Relaxed structures: ZrNb4C2N3

Biaxial strain was applied to ZrNb4C2N3 in the (0001) plane. Positive strain is tensile. The atoms and the rest of the lattice relaxed, so that the only stress is the imposed one.

ZrNb4C2N3 (R3m), -1.6% biaxial strain in the (0001) plane, relaxed in PBEsol (VASP):
{"group": "R3m", "cell": {"a": 3.093, "c": 39.158}, "sites": [["C", "3a", 0, 0, 0.4012], ["C", "3a", 0, 0, 0.5976], ["N", "3a", 0, 0, 0.0022], ["N", "3a", 0, 0, 0.1985], ["N", "3a", 0, 0, 0.8002], ["Nb", "3a", 0, 0, 0.0991], ["Nb", "3a", 0, 0, 0.4998], ["Nb", "3a", 0, 0, 0.7026], ["Nb", "3a", 0, 0, 0.8994], ["Zr", "3a", 0, 0, 0.2992]]}

ZrNb4C2N3 (R3m), -0.8% biaxial strain in the (0001) plane, relaxed in PBEsol (VASP):
{"group": "R3m", "cell": {"a": 3.118, "c": 38.851}, "sites": [["C", "3a", 0, 0, 0.4024], ["C", "3a", 0, 0, 0.5987], ["N", "3a", 0, 0, 0.1996], ["N", "3a", 0, 0, 0.8017], ["N", "3a", 0, 0, 0.9979], ["Nb", "3a", 0, 0, 0.1009], ["Nb", "3a", 0, 0, 0.2973], ["Nb", "3a", 0, 0, 0.5001], ["Nb", "3a", 0, 0, 0.9007], ["Zr", "3a", 0, 0, 0.7008]]}

ZrNb4C2N3 (R3m), +0.8% biaxial strain in the (0001) plane, relaxed in PBEsol (VASP):
{"group": "R3m", "cell": {"a": 3.168, "c": 38.263}, "sites": [["C", "3a", 0, 0, 0.4014], ["C", "3a", 0, 0, 0.5974], ["N", "3a", 0, 0, 0.002], ["N", "3a", 0, 0, 0.198], ["N", "3a", 0, 0, 0.8008], ["Nb", "3a", 0, 0, 0.0994], ["Nb", "3a", 0, 0, 0.5001], ["Nb", "3a", 0, 0, 0.7029], ["Nb", "3a", 0, 0, 0.8986], ["Zr", "3a", 0, 0, 0.2993]]}

ZrNb4C2N3 (R3m), +1.6% biaxial strain in the (0001) plane, relaxed in PBEsol (VASP):
{"group": "R3m", "cell": {"a": 3.193, "c": 37.971}, "sites": [["C", "3a", 0, 0, 0.4026], ["C", "3a", 0, 0, 0.5985], ["N", "3a", 0, 0, 0.199], ["N", "3a", 0, 0, 0.8021], ["N", "3a", 0, 0, 0.9981], ["Nb", "3a", 0, 0, 0.1017], ["Nb", "3a", 0, 0, 0.297], ["Nb", "3a", 0, 0, 0.4997], ["Nb", "3a", 0, 0, 0.9005], ["Zr", "3a", 0, 0, 0.7007]]}

ZrNb4C2N3 (R3m), +1.6% biaxial strain in the (0001) plane, other dimensions held, relaxed in PBEsol (VASP):
{"group": "R3m", "cell": {"a": 3.193, "c": 38.556}, "sites": [["C", "3a", 0, 0, 0.4026], ["C", "3a", 0, 0, 0.5986], ["N", "3a", 0, 0, 0.1991], ["N", "3a", 0, 0, 0.8021], ["N", "3a", 0, 0, 0.998], ["Nb", "3a", 0, 0, 0.1014], ["Nb", "3a", 0, 0, 0.2969], ["Nb", "3a", 0, 0, 0.4997], ["Nb", "3a", 0, 0, 0.9008], ["Zr", "3a", 0, 0, 0.7008]]}
